Relaxed structures: Zn3CuO4

In Zn3CuO4, every O atom was replaced by S or Se. Each began in the structure of Zn3CuO4, and the atoms and the lattice relaxed within its symmetry.

Zn3CuO4 (P-43m), spin-polarized, relaxed in PBEsol (VASP):
{"group": "P-43m", "cell": {"a": 4.545}, "sites": [["Cu", "1a", 0, 0, 0], ["O", "4e", 0.2506, 0.2506, 0.2506], ["Zn", "3c", 0, 0.5, 0.5]]}

Zn3CuO4 (P-43m), spin-polarized, relaxed in LDA (GPAW):
{"group": "P-43m", "cell": {"a": 4.468}, "sites": [["Cu", "1a", 0, 0, 0], ["O", "4e", 0.2523, 0.2523, 0.2523], ["Zn", "3c", 0, 0.5, 0.5]]}

Zn3CuO4 (P-43m), spin-polarized, relaxed in mBEEF (VASP):
{"group": "P-43m", "cell": {"a": 4.575}, "sites": [["Cu", "1a", 0, 0, 0], ["O", "4e", 0.2507, 0.2507, 0.2507], ["Zn", "3c", 0, 0.5, 0.5]]}

Zn3CuO4 (P-43m), spin-polarized, relaxed in r2SCAN (GPAW):
{"group": "P-43m", "cell": {"a": 4.543}, "sites": [["Cu", "1a", 0, 0, 0], ["O", "4e", 0.2523, 0.2523, 0.2523], ["Zn", "3c", 0, 0.5, 0.5]]}

Zn3CuSe4 (P-43m), relaxed in LDA (GPAW):
{"group": "P-43m", "cell": {"a": 5.505}, "sites": [["Cu", "1a", 0, 0, 0], ["Se", "4e", 0.2457, 0.2457, 0.2457], ["Zn", "3c", 0, 0.5, 0.5]]}

Zn3CuSe4 (P-43m), relaxed in mBEEF (VASP):
{"group": "P-43m", "cell": {"a": 5.652}, "sites": [["Cu", "1a", 0, 0, 0], ["Se", "4e", 0.2459, 0.2459, 0.2459], ["Zn", "3c", 0, 0.5, 0.5]]}

Zn3CuSe4 (P-43m), relaxed in r2SCAN (GPAW):
{"group": "P-43m", "cell": {"a": 5.604}, "sites": [["Cu", "1a", 0, 0, 0], ["Se", "4e", 0.2468, 0.2468, 0.2468], ["Zn", "3c", 0, 0.5, 0.5]]}
